Relaxed structures: Pd7Au

The amount of Co in Pd7Au was varied, by putting it in place of one Pd atom (next to 2 Au and 10 Pd) in cells of 32 and 8 atoms. In each cell the atoms and the lattice relaxed.

Pd7Au (Fm-3m), relaxed in r2SCAN-L (VASP):
{"group": "Fm-3m", "cell": {"a": 7.938}, "sites": [["Au", "4b", 0, 0, 0.5], ["Pd", "4a", 0, 0, 0], ["Pd", "24d", 0, 0.25, 0.25]]}

Co substituting for Pd (next to 2 Au and 10 Pd) in Pd7Au (Fm-3m), 3.57% Co, spin-polarized, relaxed in r2SCAN (our DFT code):
{"group": "Cmmm", "cell": {"a": 11.113, "b": 11.118, "c": 7.868}, "sites": [["Au", "4g", 0.2481, 0, 0], ["Au", "4j", 0, 0.2493, 0.5], ["Co", "2a", 0, 0, 0], ["Pd", "2b", 0, 0.5, 0], ["Pd", "2c", 0, 0.5, 0.5], ["Pd", "2d", 0, 0, 0.5], ["Pd", "4e", 0.25, 0.25, 0], ["Pd", "4f", 0.25, 0.25, 0.5], ["Pd", "4h", 0.2488, 0, 0.5], ["Pd", "4i", 0, 0.2463, 0], ["Pd", "16r", 0.1232, 0.1231, 0.2466], ["Pd", "16r", 0.1254, 0.3743, 0.2492]]}

Co substituting for Pd (next to 2 Au and 10 Pd) in Pd7Au (Fm-3m), 3.57% Co, spin-polarized, relaxed in PBEsol (our DFT code):
{"group": "Cmmm", "cell": {"a": 10.998, "b": 11.005, "c": 7.81}, "sites": [["Au", "4g", 0.2478, 0, 0], ["Au", "4j", 0, 0.2492, 0.5], ["Co", "2a", 0, 0, 0], ["Pd", "2b", 0, 0.5, 0], ["Pd", "2c", 0, 0.5, 0.5], ["Pd", "2d", 0, 0, 0.5], ["Pd", "4e", 0.25, 0.25, 0], ["Pd", "4f", 0.25, 0.25, 0.5], ["Pd", "4h", 0.2488, 0, 0.5], ["Pd", "4i", 0, 0.246, 0], ["Pd", "16r", 0.1231, 0.1231, 0.2464], ["Pd", "16r", 0.1255, 0.3743, 0.2492]]}

Co substituting for Pd (next to 2 Au and 10 Pd) in Pd7Au (Fm-3m), 3.57% Co, spin-polarized, relaxed in HSE06 (our DFT code):
{"group": "Cmmm", "cell": {"a": 11.13, "b": 11.182, "c": 7.845}, "sites": [["Au", "4h", 0.2489, 0.5, 0.5], ["Au", "4i", 0, 0.2498, 0], ["Co", "2b", 0, 0.5, 0], ["Pd", "2a", 0, 0, 0], ["Pd", "2c", 0, 0.5, 0.5], ["Pd", "2d", 0, 0, 0.5], ["Pd", "4e", 0.25, 0.25, 0], ["Pd", "4f", 0.25, 0.25, 0.5], ["Pd", "4g", 0.2456, 0.5, 0], ["Pd", "4j", 0, 0.2526, 0.5], ["Pd", "16r", 0.1223, 0.3765, 0.2467], ["Pd", "16r", 0.1266, 0.1253, 0.2498]]}

Co substituting for Pd (next to 2 Au and 10 Pd) in Pd7Au (Fm-3m), 14.3% Co, spin-polarized, relaxed in r2SCAN (our DFT code) (doubtful):
8
Lattice="0 3.9111 3.9111 3.9127 0.0011 3.91 3.9127 3.91 0.0011" pbc="T T T"
Pd 0 0 0
Pd 1.956 1.955 0.001
Pd 1.956 0.001 1.955
Co 0 1.956 1.956
Pd 3.913 1.956 1.956
Pd 1.956 3.911 1.956
Pd 1.956 1.956 3.911
Au 3.913 3.911 3.911

Co substituting for Pd (next to 2 Au and 10 Pd) in Pd7Au (Fm-3m), 14.3% Co, spin-polarized, relaxed in PBEsol (our DFT code):
8
Lattice="0 3.8675 3.8675 3.8771 0.0029 3.8645 3.8771 3.8645 0.0029" pbc="T T T"
Pd 0 0 0
Pd 1.939 1.932 0.001
Pd 1.939 0.001 1.932
Co 0 1.934 1.934
Pd 3.877 1.934 1.934
Pd 1.939 3.866 1.935
Pd 1.939 1.935 3.866
Au 3.877 3.867 3.867

Co substituting for Pd (next to 2 Au and 10 Pd) in Pd7Au (Fm-3m), 14.3% Co, spin-polarized, relaxed in r2SCAN-L (VASP):
8
Lattice="0 3.9375 3.9375 3.9474 0.0015 3.936 3.9474 3.936 0.0015" pbc="T T T"
Pd 0 0 0
Pd 1.974 1.968 0.001
Pd 1.974 0.001 1.968
Co 0 1.969 1.969
Pd 3.947 1.969 1.969
Pd 1.974 3.937 1.969
Pd 1.974 1.969 3.937
Au 3.947 3.937 3.937

Co substituting for Pd (next to 2 Au and 10 Pd) in Pd7Au (Fm-3m), 14.3% Co, spin-polarized, relaxed in HSE06 (our DFT code):
8
Lattice="0 3.9176 3.9176 3.9218 -0.0076 3.9252 3.9218 3.9252 -0.0076" pbc="T T T"
Pd 0 0 0
Pd 1.961 1.963 -0.004
Pd 1.961 -0.004 1.963
Co 0 1.959 1.959
Pd 3.922 1.959 1.959
Pd 1.961 3.921 1.955
Pd 1.961 1.955 3.921
Au 3.922 3.918 3.918
